Relaxed structures: TaCo2Ni

Films of TaCo2Ni with (100) faces were cut to different thicknesses. Each has the bulk's composition, and bare surfaces. The in-plane lattice was held at the bulk's, and all atoms relaxed.

TaCo2Ni (I-4m2), spin-polarized, relaxed in PBEsol (our DFT code):
{"group": "I-4m2", "cell": {"a": 3.592, "c": 7.327}, "sites": [["Co", "2b", 0, 0, 0.5], ["Co", "2d", 0, 0.5, 0.75], ["Ni", "2c", 0, 0.5, 0.25], ["Ta", "2a", 0, 0, 0]]}

The (100) surface of TaCo2Ni (I-4m2), 3.6 Å film, spin-polarized, relaxed in PBEsol (our DFT code):
8
Lattice="7.3268 0 0 0 3.5918 0 0 0 14.7959" pbc="T T F"
Ni 5.667 0 6.379
Ta 3.418 1.796 6.429
Co 0.157 1.796 6.8
Co 1.748 0 6.926
Co 5.411 1.796 7.87
Co 3.821 0 7.996
Ta 7.082 0 8.367
Ni 2.004 1.796 8.417

The (100) surface of TaCo2Ni (I-4m2), 5.4 Å film, spin-polarized, relaxed in PBEsol (our DFT code):
12
Lattice="7.3268 0 0 0 3.5918 0 0 0 16.5919" pbc="T T F"
Co 0.064 1.796 6.474
Ta 3.667 1.796 6.535
Co 1.832 0 6.604
Ni 5.478 0 6.603
Co 3.631 0 8.296
Ta 7.313 0 8.296
Ni 1.887 1.796 8.296
Co 5.386 1.796 8.296
Co 1.832 0 9.988
Ni 5.478 0 9.989
Co 0.064 1.796 10.118
Ta 3.667 1.796 10.057

The (100) surface of TaCo2Ni (I-4m2), 5.4 Å film, spin-polarized, relaxed in r2SCAN (VASP) (doubtful):
12
Lattice="7.3242 0 0 0 3.643 0 0 0 16.5919" pbc="T T F"
Co 0.045 1.822 6.389
Co 1.848 0 6.529
Ta 3.669 1.822 6.517
Ni 5.469 0 6.608
Ta 0.01 0 8.296
Co 3.609 0 8.296
Ni 1.863 1.822 8.296
Co 5.417 1.822 8.296
Ni 5.469 0 9.984
Co 1.848 0 10.063
Ta 3.669 1.822 10.075
Co 0.045 1.822 10.203

The (100) surface of TaCo2Ni (I-4m2), 7.2 Å film, spin-polarized, relaxed in PBEsol (our DFT code):
16
Lattice="7.3268 0 0 0 3.5918 0 0 0 18.3878" pbc="T T F"
Co 0.063 1.796 6.514
Co 1.79 0 6.612
Ni 5.527 0 6.594
Ta 3.642 1.796 6.557
Co 3.653 0 8.174
Ta 0.002 0 8.331
Ni 1.843 1.796 8.325
Co 5.461 1.796 8.263
Co 1.797 0 10.125
Ni 5.507 0 10.063
Ta 3.665 1.796 10.057
Co 7.317 1.796 10.213
Ta 7.305 0 11.83
Ni 1.863 1.796 11.794
Co 5.454 1.796 11.776
Co 3.726 0 11.874

The (100) surface of TaCo2Ni (I-4m2), 7.2 Å film, spin-polarized, relaxed in r2SCAN (VASP) (doubtful):
16
Lattice="7.3242 0 0 0 3.643 0 0 0 18.3878" pbc="T T F"
Co 0.002 1.822 6.338
Co 1.795 0 6.503
Ta 3.758 1.822 6.534
Ni 5.492 0 6.602
Co 3.649 0 8.216
Ni 1.843 1.822 8.249
Ta 7.296 0 8.28
Co 5.461 1.822 8.358
Co 1.799 0 10.03
Ni 5.505 0 10.139
Ta 3.634 1.822 10.108
Co 7.312 1.822 10.172
Ni 1.83 1.822 11.785
Ta 0.096 0 11.854
Co 5.458 1.822 11.885
Co 3.664 0 12.05

The (100) surface of TaCo2Ni (I-4m2), 9.0 Å film, spin-polarized, relaxed in PBEsol (our DFT code):
20
Lattice="7.3268 0 0 0 3.5918 0 0 0 20.1837" pbc="T T F"
Co 0.069 1.796 6.508
Co 1.793 0 6.612
Ni 5.523 0 6.593
Ta 3.653 1.796 6.555
Co 3.656 0 8.184
Ta 7.317 0 8.329
Ni 1.861 1.796 8.326
Co 5.444 1.796 8.299
Co 1.845 0 10.092
Ni 5.466 0 10.092
Ta 3.671 1.796 10.092
Co 7.318 1.796 10.092
Ta 7.317 0 11.855
Ni 1.861 1.796 11.858
Co 5.444 1.796 11.885
Co 3.656 0 12
Co 1.793 0 13.572
Ni 5.523 0 13.591
Ta 3.653 1.796 13.629
Co 0.069 1.796 13.675

The (100) surface of TaCo2Ni (I-4m2), 9.0 Å film, spin-polarized, relaxed in r2SCAN (VASP) (doubtful):
20
Lattice="7.3242 0 0 0 3.643 0 0 0 20.1837" pbc="T T F"
Co 0.015 1.822 6.343
Co 1.789 0 6.496
Ta 3.753 1.822 6.511
Ni 5.5 0 6.585
Co 3.638 0 8.19
Ta 7.308 0 8.286
Ni 1.849 1.822 8.261
Co 5.456 1.822 8.322
Co 1.845 0 10.092
Ni 5.467 0 10.092
Co 0.007 1.822 10.092
Ta 3.644 1.822 10.092
Ta 7.308 0 11.898
Ni 1.849 1.822 11.923
Co 5.456 1.822 11.862
Co 3.638 0 11.994
Ni 5.5 0 13.598
Co 1.789 0 13.687
Ta 3.753 1.822 13.673
Co 0.015 1.822 13.841
